Relaxed structures: HfSnS4

Sheets with different numbers of (100) layers were taken from layered HfSnS4, stacked as in the bulk. Indices refer to the conventional cell of the ordered crystal (P2/m). On the hexagonal axes of the simpler crystal in which Sn and Hf aren't told apart, (100) is of the type {0001}. Each sheet stands free in vacuum, and its atoms and in-plane lattice relaxed.

A sheet of HfSnS4 (P2/m), 1 layer, relaxed in PBE+D3(BJ) (VASP):
6
Lattice="3.6284 0 0 0 6.3594 0 0 0 15.9387" pbc="T T F"
S 1.814 1.004 6.5
S 0 4.23 6.497
Hf 0 0 7.969
Sn 1.814 3.18 7.969
S 0 2.13 9.442
S 1.814 5.356 9.439

A sheet of HfSnS4 (P2/m), 2 layers, relaxed in PBE+D3(BJ) (VASP):
12
Lattice="3.626 0 0 0 6.3571 0 0 0 21.7173" pbc="T T F"
S 1.813 1 6.475
S 0 4.239 6.474
Sn 1.813 3.177 7.934
Hf 0 0.009 7.957
S 0 2.139 9.412
S 1.813 5.357 9.417
S 1.813 1.163 12.3
S 0 4.381 12.305
Hf 0 0.155 13.761
Sn 1.813 3.344 13.783
S 0 2.282 15.243
S 1.813 5.521 15.242
